Lu5Mn2C7 (Cmmm)

The starting structure is that of Lu5Re2C7 (Cmmm), with Re replaced by Mn.

Method
VASP relaxed the atoms and the lattice in PBE, with PBE PAW potentials (C, Mn_pv, Lu_3), a 520 eV cutoff, Gaussian smearing of 0.1 eV and 8×4×2 k-points along the computed cell's own vectors. The spins are collinear and spin–orbit coupling is left out, so no moment has an orbital part. An atom's moment is the part within a sphere round it, so the atoms' moments needn't add up to the cell's. In a test, such moments on V to Ni lay typically 0.2 to 0.4 μB from measured ordered moments. In a test, a search of spin orders like the one below ended with antiparallel spins for three in four known antiferromagnets, and with parallel ones for seven in eight ferromagnets.

Computing times, on virtual CPUs of a shared Intel Xeon server
Method | k-points | Work | Runs | Total CPU time
PBE (VASP) | 8×4×2 | 1 cell of 28 atoms, relaxed | 8 | 9.3 h
A total includes any relaxation, mostly from another method's geometry, and further runs for band edges, spin states, other properties or references, whose cells and meshes can differ.

The PBE formation energy is against the pure elements, each relaxed by the same method, and has no fitted corrections. In a test on known compounds, such values lay typically 0.05 eV per atom from measured enthalpies, and over 0.18 in one case of ten. It doesn't show whether the crystal is stable against other compounds.

Structure
The crystal is orthorhombic (Cmmm). Its 28-atom cell in POSCAR format:
Lu5Mn2C7
1.0
0 0 -3.3629
-7.6525 0 0
0 13.9674 0
C Mn Lu
14 4 10
Direct
0 0.8236 0
0 0.1764 0
0 0 0
0.5 0.5 0.129
0.5 0.5 0.871
0 0.75 0.75
0 0.75 0.25
0 0.3236 0.5
0 0.6764 0.5
0 0.5 0.5
0.5 0 0.629
0.5 0 0.371
0 0.25 0.25
0 0.25 0.75
0 0.5 0.2122
0 0.5 0.7878
0 0 0.7122
0 0 0.2878
0.5 0.7934 0.868
0.5 0.2066 0.132
0.5 0.7934 0.132
0.5 0.2066 0.868
0 0.5 0
0.5 0.2934 0.368
0.5 0.7066 0.632
0.5 0.2934 0.632
0.5 0.7066 0.368
0 0 0.5

Spin moments in μB, in the same order of atoms:
PBE: 0.00 0.00 0.00 −0.02 0.02 0.03 −0.03 0.00 0.00 0.00 0.02 −0.02 −0.03 0.03 0.83 −0.83 −0.83 0.83 0.02 −0.02 −0.02 0.02 0.00 −0.02 0.02 0.02 −0.02 0.00

Results
Property | Method and value
Net spin moment of the 28-atom cell | PBE gives 0.00 μB
Formation energy | PBE gives −0.348 eV/atom
Volume | PBE gives 12.84 Å³ per atom

In PBE the state given has antiparallel spins that cancel, and no gap or one of under 0.1 eV. Its spins started with sizes of 4 μB on Mn. The cell was doubled to hold this order. The crystal was first relaxed from a start with parallel spins, and two other patterns of signs were then tried at that geometry. The lower lay 3 meV per atom of Mn below the first state, so it was relaxed in its turn and is the one given. The first had parallel spins, with a net moment of 2.63 μB for this cell. So small a difference leaves the true order open. The relaxation kept the symmetry of the atoms and their starting spins. Any distortions of under 0.02 Å were then averaged out.